Relaxed structures: BaMgAgN

In BaMgAgN, every Ba atom was replaced by Ca or Sr. Each began in the structure of BaMgAgN, and the atoms and the lattice relaxed within its symmetry.

CaMgAgN (F-43m), held on the lattice of BaMgAgN, relaxed in PBEsol (VASP):
{"group": "F-43m", "cell": {"a": 6.928}, "sites": [["Ag", "4b", 0, 0, 0.5], ["Ca", "4d", 0.25, 0.25, 0.75], ["Mg", "4c", 0.25, 0.25, 0.25], ["N", "4a", 0, 0, 0]]}
